Relaxed structures: Hf2CoNi3Si4

Biaxial strain was applied to Hf2CoNi3Si4 in the (001) plane. Positive strain is tensile. Indices refer to the conventional cell of the ordered crystal (C222). On the tetragonal axes of the simpler crystal in which Co and Ni aren't told apart, (001) is of the type {110}. The atoms and the rest of the lattice relaxed, so that the only stress is the imposed one.

Hf2CoNi3Si4 (C222), -1.5% biaxial strain in the (001) plane, spin-polarized, relaxed in PBE (VASP):
{"group": "C222", "cell": {"a": 5.214, "b": 9.55, "c": 5.369}, "sites": [["Co", "2d", 0, 0, 0.5], ["Hf", "4k", 0.25, 0.25, 0.7477], ["Ni", "2a", 0, 0, 0], ["Ni", "2b", 0, 0.5, 0], ["Ni", "2c", 0, 0.5, 0.5], ["Si", "8l", 0.2488, 0.1303, 0.2508]]}

Hf2CoNi3Si4 (C222), -0.75% biaxial strain in the (001) plane, spin-polarized, relaxed in PBE (VASP):
{"group": "C222", "cell": {"a": 5.254, "b": 9.622, "c": 5.33}, "sites": [["Co", "2d", 0, 0, 0.5], ["Hf", "4k", 0.25, 0.25, 0.748], ["Ni", "2a", 0, 0, 0], ["Ni", "2b", 0, 0.5, 0], ["Ni", "2c", 0, 0.5, 0.5], ["Si", "8l", 0.2487, 0.1307, 0.2509]]}

Hf2CoNi3Si4 (C222), +0.75% biaxial strain in the (001) plane, spin-polarized, relaxed in PBE (VASP):
{"group": "C222", "cell": {"a": 5.333, "b": 9.768, "c": 5.262}, "sites": [["Co", "2d", 0, 0, 0.5], ["Hf", "4k", 0.25, 0.25, 0.7483], ["Ni", "2a", 0, 0, 0], ["Ni", "2b", 0, 0.5, 0], ["Ni", "2c", 0, 0.5, 0.5], ["Si", "8l", 0.2484, 0.1312, 0.251]]}

Hf2CoNi3Si4 (C222), +1.5% biaxial strain in the (001) plane, spin-polarized, relaxed in PBE (VASP):
{"group": "C222", "cell": {"a": 5.373, "b": 9.84, "c": 5.232}, "sites": [["Co", "2d", 0, 0, 0.5], ["Hf", "4k", 0.25, 0.25, 0.7485], ["Ni", "2a", 0, 0, 0], ["Ni", "2b", 0, 0.5, 0], ["Ni", "2c", 0, 0.5, 0.5], ["Si", "8l", 0.2483, 0.1314, 0.251]]}

Hf2CoNi3Si4 (C222), +1.5% biaxial strain in the (001) plane, other dimensions held, spin-polarized, relaxed in PBE (VASP):
{"group": "C222", "cell": {"a": 5.373, "b": 9.84, "c": 5.294}, "sites": [["Co", "2d", 0, 0, 0.5], ["Hf", "4k", 0.25, 0.25, 0.7482], ["Ni", "2a", 0, 0, 0], ["Ni", "2b", 0, 0.5, 0], ["Ni", "2c", 0, 0.5, 0.5], ["Si", "8l", 0.2484, 0.131, 0.251]]}
